Monoclinic W2Mo2SeTe7 from first principles

The starting structure is that of MoTe2 (P6_3/mmc), with 1/8 of the Te replaced by Se and 1/2 of the Mo replaced by W in one ordered arrangement.

How was it computed?
VASP relaxed the cell in rev-vdW-DF2, with PBE PAW potentials (Se, Mo_sv, Te, W_sv), a 450 eV cutoff, Gaussian smearing of 0.1 eV. That geometry also served for the hybrid HSE06 (VASP) and r2SCAN (GPAW).

Computing times, on virtual CPUs of a shared server
Method | k-points | One run
rev-vdW-DF2 (VASP) | 5×9×2 | not given
r2SCAN (GPAW) | 5×9×2 | 6.4 min on 8 CPUs
HSE06 (VASP) | 3×5×1 | not given
One run is the wall time to compute the 12-atom cell from scratch, at fixed geometry with those k-points, plus any analysis of its bands, orbitals and charges, which differs between methods.

Spin-orbit coupling is left out of the properties listed below, though the crystal holds Te and W.

Where are the atoms?
The crystal is monoclinic, Pm (No. 6), with a = 6.067 Å, b = 3.505 Å, c = 14.016 Å, β = 90.0°. Its sites are Se 1a (0.668, 0, 0.3698); Mo 1b (0.166, 1/2, 0.7484), 1a (0.667, 0, 0.7491); Te 1b (0.166, 1/2, 0.3839), 1b (0.834, 1/2, 0.8791), 1b (0.832, 1/2, 0.6181), 1b (0.166, 1/2, 0.1253), 1a (0.333, 0, 0.8789), 1a (0.334, 0, 0.6185), 1a (0.668, 0, 0.1204); W 1b (0.826, 1/2, 0.2543), 1a (0.341, 0, 0.2543).

What does the calculation predict?
Property | Method and value
Band gap (eV) | rev-vdW-DF2 gives 0.71, HSE06 gives 1.16, r2SCAN gives 0.84
Formation energy (eV/atom) | rev-vdW-DF2 gives −0.207
Volume per atom (Å³) | rev-vdW-DF2 gives 24.83
Harmonic-mean hole mass (m_e) | rev-vdW-DF2 gives 1.76

In rev-vdW-DF2 the gap is indirect; the valence edge is mainly W d and Mo d; the conduction edge is mainly Mo d and W d. In Quantum ESPRESSO, rev-vdW-DF2 gives a harmonic-mean hole mass of 1.52 m_e.